Monoclinic Sb8Se3S9 from first principles

Sb8Se3S9 was modelled from Sb2Se3 (Pnma) by replacing 75% of the Se by S in an ordered pattern.

We optimised the atoms and lattice with plane-wave PBE+D3(BJ) in VASP, keeping the symmetry. We then ran the hybrid PBE0@PBE (GPAW) on the result. For comparison we relaxed it with the machine-learned potential SevenNet-0+D3(BJ).

Computing times, on virtual CPUs of a shared server
Method | k-points | One run
PBE+D3(BJ) (VASP) | 2×5×2 | not given
r2SCAN (VASP) | 2×5×2 | not given
PBE0@PBE (GPAW) | 1×3×1 | 88 s on 4 CPUs
SevenNet-0+D3(BJ) | n/a | under 1 s on 1 CPU
One run is the wall time to compute the 20-atom cell from scratch, at fixed geometry with those k-points, plus any analysis of its bands, orbitals and charges, which differs between methods.

The formation energy's elemental references include the S8 molecule.

The crystal is monoclinic (Pm). Its primitive cell in POSCAR format:
Sb8Se3S9
1.0
11.3529 0 -0.0248
0 3.875 0
-0.024 0 10.9679
S Se Sb
9 3 8
Direct
0.9546 0.75 0.1301
0.0463 0.25 0.8738
0.5471 0.25 0.6297
0.452 0.75 0.3742
0.2885 0.75 0.6897
0.6193 0.75 0.0554
0.3737 0.25 0.939
0.8797 0.25 0.5583
0.1227 0.75 0.4456
0.2218 0.25 0.1992
0.7799 0.75 0.803
0.7189 0.25 0.3027
0.1531 0.75 0.0315
0.8474 0.25 0.9708
0.3477 0.25 0.5322
0.6523 0.75 0.4701
0.0206 0.25 0.3311
0.9823 0.75 0.6723
0.4743 0.75 0.8237
0.5179 0.25 0.1676

At 0 K, SevenNet-0+D3(BJ) finds no imaginary vibration in a supercell of 80 atoms.

Property | PBE+D3(BJ) | PBE0@PBE | SevenNet-0+D3(BJ)
Band gap (eV) | 0.99 | 2.14 | n/a
Formation energy (eV/atom) | −0.354 | n/a | −0.371
Volume per atom (Å³) | 24.13 | n/a | 23.66
Bulk modulus (GPa) | n/a | n/a | 30

In PBE+D3(BJ) the gap is nearly direct; the valence edge is mainly S p and Se p.

The measured band gap is 1.48 eV (Deng et al., 2009; on samples of about this composition whose sites are disordered), while PBE0@PBE gives 2.14 eV.